Relaxed structures: MnFe2In

In MnFe2In, every Mn atom was replaced by Sc or Re. Each began in the structure of MnFe2In, and the atoms and the lattice relaxed within its symmetry.

MnFe2In (Fm-3m), spin-polarized, relaxed in PBEsol (VASP):
{"group": "Fm-3m", "cell": {"a": 5.88}, "sites": [["Fe", "8c", 0.25, 0.25, 0.25], ["In", "4b", 0, 0, 0.5], ["Mn", "4a", 0, 0, 0]]}

MnFe2In (Fm-3m), spin-polarized, relaxed in LDA (our DFT code):
{"group": "Fm-3m", "cell": {"a": 5.804}, "sites": [["Fe", "8c", 0.25, 0.25, 0.25], ["In", "4b", 0, 0, 0.5], ["Mn", "4a", 0, 0, 0]]}

MnFe2In (Fm-3m), spin-polarized, relaxed in r2SCAN (our DFT code):
{"group": "Fm-3m", "cell": {"a": 6.209}, "sites": [["Fe", "8c", 0.25, 0.25, 0.25], ["In", "4b", 0, 0, 0.5], ["Mn", "4a", 0, 0, 0]]}

ScFe2In (Fm-3m), spin-polarized, unstable to distortion according to a learned potential, relaxed in LDA (our DFT code) (doubtful):
{"group": "Fm-3m", "cell": {"a": 6.086}, "sites": [["Fe", "8c", 0.25, 0.25, 0.25], ["In", "4b", 0, 0, 0.5], ["Sc", "4a", 0, 0, 0]]}

ScFe2In (Fm-3m), spin-polarized, unstable to distortion according to a learned potential, relaxed in r2SCAN (our DFT code) (doubtful):
{"group": "Fm-3m", "cell": {"a": 6.407}, "sites": [["Fe", "8c", 0.25, 0.25, 0.25], ["In", "4b", 0, 0, 0.5], ["Sc", "4a", 0, 0, 0]]}

ReFe2In (Fm-3m), spin-polarized, unstable to distortion according to a learned potential, relaxed in LDA (our DFT code):
{"group": "Fm-3m", "cell": {"a": 5.927}, "sites": [["Fe", "8c", 0.25, 0.25, 0.25], ["In", "4b", 0, 0, 0.5], ["Re", "4a", 0, 0, 0]]}

ReFe2In (Fm-3m), spin-polarized, unstable to distortion according to a learned potential, relaxed in r2SCAN (our DFT code) (doubtful):
{"group": "Fm-3m", "cell": {"a": 6.139}, "sites": [["Fe", "8c", 0.25, 0.25, 0.25], ["In", "4b", 0, 0, 0.5], ["Re", "4a", 0, 0, 0]]}

ReFe2In (Fm-3m), held on the lattice of MnFe2In, spin-polarized, relaxed in PBEsol (VASP):
{"group": "Fm-3m", "cell": {"a": 5.88}, "sites": [["Fe", "8c", 0.25, 0.25, 0.25], ["In", "4b", 0, 0, 0.5], ["Re", "4a", 0, 0, 0]]}

ReFe2In (Fm-3m), held on the lattice of MnFe2In, spin-polarized, relaxed in LDA (our DFT code):
{"group": "Fm-3m", "cell": {"a": 5.804}, "sites": [["Fe", "8c", 0.25, 0.25, 0.25], ["In", "4b", 0, 0, 0.5], ["Re", "4a", 0, 0, 0]]}

ReFe2In (Fm-3m), held on the lattice of MnFe2In, spin-polarized, relaxed in r2SCAN (our DFT code) (doubtful):
{"group": "Fm-3m", "cell": {"a": 6.209}, "sites": [["Fe", "8c", 0.25, 0.25, 0.25], ["In", "4b", 0, 0, 0.5], ["Re", "4a", 0, 0, 0]]}
